Relaxed structures: Mg2Pd3Sn2

Films of Mg2Pd3Sn2 with (11-20) faces were cut to different thicknesses. Each has the bulk's composition, and bare surfaces. The in-plane lattice was held at the bulk's, and all atoms relaxed.

The (11-20) surface of Mg2Pd3Sn2 (R3m), 4.5 Å film, relaxed in r2SCAN:
14
Lattice="7.7508 0.0074 0 -2.6364 7.3613 0 0 0 15.2482" pbc="T T F"
Sn 3.736 5.526 6.41
Mg 1.126 7.336 6.385
Sn 1.16 1.829 6.482
Pd 3.735 2.777 6.65
Mg 6.43 3.61 6.615
Pd 6.329 0.916 6.651
Pd 1.239 4.509 6.723
Pd 2.557 0.828 8.525
Pd 5.011 4.597 8.597
Pd 2.417 6.458 8.599
Mg 5.112 7.29 8.633
Sn 5.054 1.845 8.838
Sn -0.158 5.51 8.767
Mg 2.444 3.656 8.863

The (11-20) surface of Mg2Pd3Sn2 (R3m), 4.5 Å film, relaxed in PBEsol:
14
Lattice="7.7052 0.0029 0 -2.6252 7.3299 0 0 0 15.2482" pbc="T T F"
Sn 3.726 5.504 6.405
Mg 1.112 7.303 6.351
Sn 1.139 1.82 6.5
Mg 6.384 3.593 6.58
Pd 6.293 0.897 6.661
Pd 3.697 2.77 6.669
Pd 1.247 4.484 6.733
Pd 2.56 0.819 8.515
Pd 4.981 4.562 8.587
Pd 2.385 6.435 8.579
Sn -0.173 5.485 8.748
Mg 5.072 7.258 8.669
Sn 5.039 1.839 8.843
Mg 2.425 3.638 8.898

The (11-20) surface of Mg2Pd3Sn2 (R3m), 6.7 Å film, relaxed in r2SCAN:
21
Lattice="7.7508 0.0074 0 -2.6364 7.3613 0 0 0 17.4964" pbc="T T F"
Sn 3.751 5.508 6.361
Sn 1.154 1.842 6.46
Mg 1.12 7.34 6.463
Pd 6.391 0.856 6.638
Pd 3.739 2.762 6.639
Mg 6.397 3.639 6.551
Pd 1.229 4.548 6.65
Pd 2.555 0.882 8.748
Sn 5.136 1.855 8.748
Mg 2.366 3.609 8.748
Pd 4.906 4.638 8.748
Sn -0.2 5.472 8.748
Pd 2.484 6.397 8.748
Mg -2.614 7.337 8.748
Pd 1.229 4.548 10.846
Pd 6.391 0.856 10.858
Pd 3.739 2.762 10.857
Mg 6.397 3.639 10.946
Sn 1.154 1.842 11.036
Mg 1.12 7.34 11.033
Sn 3.751 5.508 11.136

The (11-20) surface of Mg2Pd3Sn2 (R3m), 6.7 Å film, relaxed in PBEsol:
21
Lattice="7.7052 0.0029 0 -2.6252 7.3299 0 0 0 17.4964" pbc="T T F"
Sn 3.733 5.483 6.378
Mg 1.103 7.303 6.44
Sn 1.143 1.831 6.482
Mg 6.355 3.626 6.519
Pd 6.343 0.848 6.642
Pd 3.716 2.748 6.649
Pd 1.225 4.53 6.651
Pd 2.563 0.869 8.748
Sn 5.121 1.856 8.748
Mg 2.341 3.586 8.748
Pd 4.868 4.607 8.748
Sn -0.205 5.437 8.748
Pd 2.456 6.375 8.748
Mg -2.598 7.305 8.748
Pd 3.716 2.748 10.847
Pd 1.225 4.53 10.845
Pd 6.343 0.848 10.854
Sn 1.143 1.831 11.014
Mg 6.355 3.626 10.977
Sn 3.733 5.483 11.118
Mg 1.103 7.303 11.057

The (11-20) surface of Mg2Pd3Sn2 (R3m), 9.0 Å film, relaxed in r2SCAN:
28
Lattice="7.7508 0.0074 0 -2.6364 7.3613 0 0 0 19.7446" pbc="T T F"
Sn 3.754 5.515 6.323
Sn 1.139 1.862 6.472
Mg 6.398 3.627 6.541
Mg 1.164 7.341 6.451
Pd 6.423 0.841 6.631
Pd 3.697 2.792 6.665
Pd 1.261 4.533 6.675
Pd 2.547 0.883 8.692
Sn 5.136 1.847 8.728
Pd 4.931 4.622 8.713
Sn -0.198 5.46 8.709
Pd 2.473 6.395 8.736
Mg 0.005 0.002 8.77
Mg 2.348 3.597 8.841
Mg 1.03 7.278 10.903
Pd 6.249 0.941 11.031
Sn 1.12 1.779 11.036
Pd 3.791 2.714 11.009
Mg -1.314 3.683 10.974
Sn 3.818 5.527 11.016
Pd 1.229 4.564 11.052
Pd 2.579 0.852 13.07
Pd 5.105 4.522 13.114
Pd 2.379 6.473 13.08
Mg 5.079 7.308 13.204
Mg 2.482 3.66 13.294
Sn -0.18 5.543 13.273
Sn 5.072 1.835 13.422

The (11-20) surface of Mg2Pd3Sn2 (R3m), 9.0 Å film, relaxed in PBEsol:
28
Lattice="7.7052 0.0029 0 -2.6252 7.3299 0 0 0 19.7446" pbc="T T F"
Sn 3.74 5.491 6.341
Mg 1.143 7.305 6.431
Sn 1.126 1.851 6.492
Mg 6.355 3.613 6.525
Pd 6.373 0.833 6.64
Pd 3.674 2.78 6.682
Pd 1.26 4.515 6.682
Pd 2.546 0.875 8.688
Sn 5.114 1.842 8.738
Pd 4.891 4.591 8.718
Sn -0.201 5.429 8.714
Pd 2.455 6.369 8.731
Mg 0.009 0.003 8.776
Mg 2.323 3.574 8.85
Mg 1.01 7.239 10.894
Pd 6.203 0.926 11.026
Sn 1.111 1.764 11.031
Pd 3.767 2.704 11.014
Mg -1.304 3.668 10.969
Sn 3.801 5.507 11.006
Pd 1.234 4.54 11.057
Pd 2.572 0.85 13.062
Pd 5.061 4.498 13.105
Pd 2.362 6.445 13.063
Mg 5.043 7.278 13.219
Mg 2.456 3.64 13.313
Sn -0.187 5.516 13.253
Sn 5.053 1.826 13.404

The (11-20) surface of Mg2Pd3Sn2 (R3m), 11.2 Å film, relaxed in r2SCAN:
35
Lattice="7.7508 0.0074 0 -2.6364 7.3613 0 0 0 21.9927" pbc="T T F"
Sn 3.753 5.518 6.324
Sn 1.161 1.837 6.431
Mg 1.139 7.34 6.438
Mg 6.402 3.63 6.507
Pd 6.414 0.845 6.618
Pd 3.711 2.785 6.646
Pd 1.256 4.528 6.636
Pd 2.562 0.887 8.739
Sn 5.145 1.851 8.714
Pd 4.943 4.609 8.715
Sn -0.192 5.467 8.677
Mg -2.621 7.351 8.732
Mg 2.352 3.607 8.806
Pd 2.463 6.414 8.764
Pd 6.284 0.904 10.996
Sn 1.131 1.774 10.996
Pd 3.801 2.72 10.996
Mg -1.332 3.72 10.996
Pd 1.203 4.599 10.996
Sn 3.813 5.524 10.996
Mg 1.012 7.274 10.996
Mg 2.352 3.607 13.187
Pd 2.463 6.414 13.229
Pd 2.562 0.887 13.254
Sn 5.145 1.851 13.278
Pd 4.943 4.609 13.277
Sn -0.192 5.467 13.316
Mg -2.621 7.351 13.261
Pd 3.711 2.785 15.347
Pd 6.414 0.845 15.375
Pd 1.256 4.528 15.357
Mg 6.402 3.63 15.486
Sn 1.161 1.837 15.562
Mg 1.139 7.34 15.555
Sn 3.753 5.518 15.669

The (11-20) surface of Mg2Pd3Sn2 (R3m), 11.2 Å film, relaxed in PBEsol:
35
Lattice="7.7052 0.0029 0 -2.6252 7.3299 0 0 0 21.9927" pbc="T T F"
Sn 3.739 5.493 6.35
Mg 1.122 7.304 6.425
Sn 1.146 1.829 6.463
Mg 6.358 3.617 6.491
Pd 6.364 0.836 6.63
Pd 1.253 4.511 6.647
Pd 3.687 2.771 6.665
Pd 2.563 0.88 8.74
Sn 5.125 1.846 8.727
Pd 4.901 4.58 8.726
Sn -0.198 5.439 8.685
Mg -2.607 7.319 8.743
Mg 2.326 3.584 8.817
Pd 2.443 6.386 8.767
Pd 6.239 0.891 10.996
Sn 1.125 1.759 10.996
Pd 3.778 2.707 10.996
Mg -1.322 3.705 10.996
Pd 1.203 4.582 10.996
Sn 3.793 5.501 10.996
Mg 0.996 7.239 10.996
Mg 2.326 3.584 13.176
Pd 2.443 6.386 13.226
Mg -2.607 7.319 13.249
Pd 2.563 0.88 13.252
Sn 5.125 1.846 13.266
Pd 4.901 4.58 13.267
Sn -0.198 5.439 13.308
Pd 3.687 2.771 15.328
Pd 1.253 4.511 15.346
Pd 6.364 0.836 15.363
Sn 1.146 1.829 15.53
Mg 6.358 3.617 15.501
Sn 3.739 5.493 15.643
Mg 1.122 7.304 15.568
